Relaxed structures: MnRh5In4

Films of MnRh5In4 with (110) faces were cut to different thicknesses. Each has the bulk's composition, and bare surfaces. The in-plane lattice was held at the bulk's, and all atoms relaxed.

MnRh5In4 (P4/mmm), spin-polarized, relaxed in PBEsol:
{"group": "P4/mmm", "cell": {"a": 3.155, "c": 15.752}, "sites": [["In", "2g", 0, 0, 0.1909], ["In", "2g", 0, 0, 0.3973], ["Mn", "1a", 0, 0, 0], ["Rh", "1d", 0.5, 0.5, 0.5], ["Rh", "2h", 0.5, 0.5, 0.0912], ["Rh", "2h", 0.5, 0.5, 0.2957]]}

The (110) surface of MnRh5In4 (P4/mmm), 4.5 Å film, spin-polarized, relaxed in PBEsol:
20
Lattice="15.7521 0 0 0 4.4616 0 0 0 15.2308" pbc="T T F"
In 3.048 2.231 6.274
In 6.26 2.231 6.32
In 9.492 2.231 6.32
In 12.704 2.231 6.274
Mn 0 2.231 6.509
Rh 1.467 0 6.724
Rh 4.65 0 6.686
Rh 7.876 0 6.686
Rh 11.102 0 6.686
Rh 14.286 0 6.724
Rh 1.467 2.231 8.507
Rh 4.65 2.231 8.545
Rh 7.876 2.231 8.544
Rh 11.102 2.231 8.545
Rh 14.286 2.231 8.507
Mn 0 0 8.722
In 6.26 0 8.911
In 9.492 0 8.911
In 3.048 0 8.957
In 12.704 0 8.957

The (110) surface of MnRh5In4 (P4/mmm), 4.5 Å film, spin-polarized, relaxed in r2SCAN:
20
Lattice="15.8116 0 0 0 4.4961 0 0 0 15.2308" pbc="T T F"
In 3.083 2.248 6.294
In 6.301 2.248 6.319
In 9.511 2.248 6.319
In 12.729 2.248 6.294
Mn 0 2.248 6.506
Rh 1.526 0 6.691
Rh 4.701 0 6.674
Rh 7.906 0 6.662
Rh 11.111 0 6.674
Rh 14.286 0 6.691
Rh 1.526 2.248 8.54
Rh 14.286 2.248 8.54
Rh 4.701 2.248 8.556
Rh 7.906 2.248 8.569
Rh 11.111 2.248 8.556
Mn 0 0 8.725
In 3.083 0 8.937
In 6.301 0 8.912
In 9.511 0 8.912
In 12.729 0 8.937

The (110) surface of MnRh5In4 (P4/mmm), 6.7 Å film, spin-polarized, relaxed in PBEsol:
30
Lattice="15.7521 0 0 0 4.4616 0 0 0 17.4616" pbc="T T F"
In 3.027 2.231 6.331
In 6.27 2.231 6.341
In 9.482 2.231 6.341
In 12.725 2.231 6.331
Rh 4.681 0 6.604
Rh 7.876 0 6.614
Rh 11.071 0 6.604
Mn 0 2.231 6.611
Rh 1.43 0 6.702
Rh 14.322 0 6.702
Mn 0 0 8.731
In 3.103 0 8.731
In 6.276 0 8.731
In 9.476 0 8.731
In 12.649 0 8.731
Rh 1.46 2.231 8.731
Rh 4.669 2.231 8.731
Rh 7.876 2.231 8.731
Rh 11.083 2.231 8.731
Rh 14.292 2.231 8.731
Rh 1.43 0 10.76
Rh 7.876 0 10.848
Rh 14.322 0 10.76
Rh 4.681 0 10.858
Rh 11.071 0 10.858
Mn 0 2.231 10.851
In 3.027 2.231 11.131
In 6.27 2.231 11.12
In 9.482 2.231 11.12
In 12.725 2.231 11.131

The (110) surface of MnRh5In4 (P4/mmm), 8.9 Å film, spin-polarized, relaxed in PBEsol:
40
Lattice="15.7521 0 0 0 4.4616 0 0 0 19.6924" pbc="T T F"
In 3.017 2.231 6.31
In 6.269 2.231 6.278
In 9.483 2.231 6.278
In 12.735 2.231 6.31
Rh 4.668 0 6.624
Rh 7.876 0 6.608
Rh 11.084 0 6.624
Mn 0 2.231 6.603
Rh 1.433 0 6.741
Rh 14.319 0 6.741
In 6.283 0 8.746
In 9.469 0 8.746
Rh 4.695 2.231 8.699
Rh 7.876 2.231 8.708
Rh 11.057 2.231 8.699
Mn 0 0 8.792
In 3.092 0 8.772
In 12.661 0 8.772
Rh 1.44 2.231 8.755
Rh 14.312 2.231 8.755
Rh 1.44 0 10.938
Rh 14.312 0 10.938
Mn 0 2.231 10.9
In 3.092 2.231 10.92
In 6.283 2.231 10.947
In 9.469 2.231 10.947
In 12.661 2.231 10.92
Rh 4.695 0 10.993
Rh 7.876 0 10.984
Rh 11.057 0 10.993
Rh 1.433 2.231 12.951
Rh 14.319 2.231 12.951
Mn 0 0 13.089
Rh 4.668 2.231 13.069
Rh 7.876 2.231 13.084
Rh 11.084 2.231 13.069
In 3.017 0 13.383
In 6.269 0 13.414
In 9.483 0 13.414
In 12.735 0 13.383

The (110) surface of MnRh5In4 (P4/mmm), 8.9 Å film, spin-polarized, relaxed in r2SCAN:
40
Lattice="15.8116 0 0 0 4.4961 0 0 0 19.6924" pbc="T T F"
In 3.058 2.248 6.302
In 6.3 2.248 6.275
In 9.512 2.248 6.275
In 12.753 2.248 6.302
Rh 4.712 0 6.603
Rh 7.906 0 6.595
Rh 11.099 0 6.603
Mn 0 2.248 6.58
Rh 1.498 0 6.652
Rh 14.314 0 6.652
In 3.094 0 8.75
In 6.307 0 8.74
In 9.505 0 8.74
In 12.718 0 8.75
Rh 1.498 2.248 8.728
Rh 4.712 2.248 8.706
Rh 7.906 2.248 8.71
Rh 11.099 2.248 8.706
Rh 14.314 2.248 8.728
Mn 0 0 8.764
Mn 0 2.248 10.928
In 3.094 2.248 10.943
In 12.718 2.248 10.943
Rh 1.498 0 10.965
Rh 4.712 0 10.986
Rh 7.906 0 10.983
Rh 11.099 0 10.986
Rh 14.314 0 10.965
In 6.307 2.248 10.952
In 9.505 2.248 10.952
Rh 1.498 2.248 13.04
Rh 14.314 2.248 13.04
Mn 0 0 13.112
Rh 4.712 2.248 13.089
Rh 7.906 2.248 13.098
Rh 11.099 2.248 13.089
In 3.058 0 13.391
In 6.3 0 13.418
In 9.512 0 13.418
In 12.753 0 13.391
